Crystal record: Au4AsP5 (Cm)

This crystal was derived from Au2P3 (C2/m) by replacing 16.7% of the P by As in an ordered pattern.

How was it computed?
The geometry is from r2SCAN (VASP, 450 eV cutoff) under symmetry constraints. Single-point runs followed with the hybrid HSE06 (VASP). Values from PBEsol (Quantum ESPRESSO) and the machine-learned potential PET-OMat-S follow a separate relaxation.

Computing times, on virtual CPUs of a shared Intel Xeon server
Method | k-points | One run
r2SCAN (VASP) | 5×5×6 | not given
r2SCAN (GPAW) | 5×5×6 | 3.8 min on 8 CPUs
PBEsol (Quantum ESPRESSO) | 5×5×6 | not given
SCAN (VASP) | 5×5×6 | not given
HSE06 (VASP) | 3×3×4 | not given
PET-OMat-S | n/a | under 1 s on 1 CPU
One run is the wall time to compute the 10-atom cell from scratch, at fixed geometry with those k-points, plus any analysis of its bands, orbitals and charges, which differs between methods.

The formation energy's elemental references include orthorhombic P.

What does the calculation predict?
Property | r2SCAN | HSE06 | PBEsol | PET-OMat-S
Band gap (eV) | 0.00 | 0.15 | 0.00 | n/a
Formation energy (eV/atom) | −0.165 | n/a | −0.112 | −0.143
Volume per atom (Å³) | 19.62 | n/a | 19.04 | 19.90
Bulk modulus (GPa) | n/a | n/a | n/a | 80

It has no band gap in r2SCAN.

What is known of its stability?
At 0 K, PET-OMat-S finds no imaginary vibration in a supercell of 80 atoms. Its r2SCAN energy of mixing from Au2P3 and Au2As3 in the C2/m structure is −11 meV/atom.

Where are the atoms?
The crystal is monoclinic (Cm). Its primitive cell in extended XYZ format, in Å:
10
Lattice="2.9554 -7.2755 -0.0295 2.9554 7.2755 -0.0295 -1.4739 0 4.5773" pbc="T T T"
As 1.01 0 2.329
P 3.384 0 2.047
P 3.721 1.776 0.774
P 0.719 1.85 3.772
P 3.721 -1.776 0.774
P 0.719 -1.85 3.772
Au 2.962 5.608 -0.015
Au 2.962 -5.608 -0.015
Au 0.752 -3.686 2.302
Au 0.752 3.686 2.302

As has 3 P at 2.36 to 2.39 Å.